Crystal record: BaSrAg2O8 (P1)

This crystal was derived from BaCuO4 (P-1) by replacing 50% of the Ba by Sr in an ordered pattern, then replacing Cu by Ag.

Method
r2SCAN: meta-GGA DFT (VASP), gave the structure
G0W0@r2SCAN: many-body GW (VASP), at the r2SCAN geometry
PBEsol: plane-wave DFT (VASP), relaxed for itself

Computing times, on virtual CPUs of a shared Intel Xeon server
Method | k-points | One run
r2SCAN (VASP) | 6×5×4 | not given
r2SCAN (GPAW) | 6×5×4 | 14 min on 8 CPUs
PBEsol (VASP) | 6×5×4 | not given
LAK (VASP) | 6×5×4 | not given
MN15 (VASP) | 3×3×3 | not given
HSE06 (VASP) | 4×3×3 | not given
G0W0@r2SCAN (VASP) | 3×3×2 | not given
evGW0@PBEsol (VASP) | 3×2×2 | not given
One run is the wall time to compute the 12-atom cell from scratch, at fixed geometry with those k-points, plus any analysis of its bands, orbitals and charges, which differs between methods. Semilocal runs correct the energies, forces and stresses of HSE06 (VASP) for a coarse k-mesh, and a single run's time leaves them out.

The G0W0@r2SCAN gap is rough, as its basis and k-mesh aren't fully converged.

Structure
The crystal is triclinic (P1). Its primitive cell in extended XYZ format, in Å:
12
Lattice="4.6787 0.0814 0.133 0.3237 6.0072 -0.0573 0.2419 1.3553 6.4491" pbc="T T T"
O 0.789 4.96 3.167
O 4.584 2.433 3.219
O 1.469 1.747 5.423
O 3.708 5.816 1.292
O 1.57 3.702 0.594
O 3.665 3.739 5.902
O 2.735 4.357 5.217
O 2.476 3.066 1.292
Ag 1.251 3.303 4.26
Ag 4.014 4.128 2.233
Sr 1.06 0.693 1.447
Ba 4.144 6.719 5.103

Properties
Property | r2SCAN | G0W0@r2SCAN | PBEsol
Band gap (eV) | 0.98 | 2.09 | 0.81
Formation energy (eV/atom) | −1.080 | n/a | −1.059
Volume per atom (Å³) | 15.11 | n/a | 14.90
Harmonic-mean hole mass (m_e) | n/a | n/a | 2.86

In r2SCAN the gap is indirect; the valence edge is mainly O p; the conduction edge is mainly O p. The self-consistent evGW0@PBEsol in the program VASP gives a band gap of 2.18 eV. MN15 typically makes a semiconductor's gap 1.1 eV too wide. The hybrid MN15 in the program VASP disagrees on the band gap, giving 4.10 eV. The machine-learned potential MACE-MPA-0 has no result, as it relaxes the parent to another structure.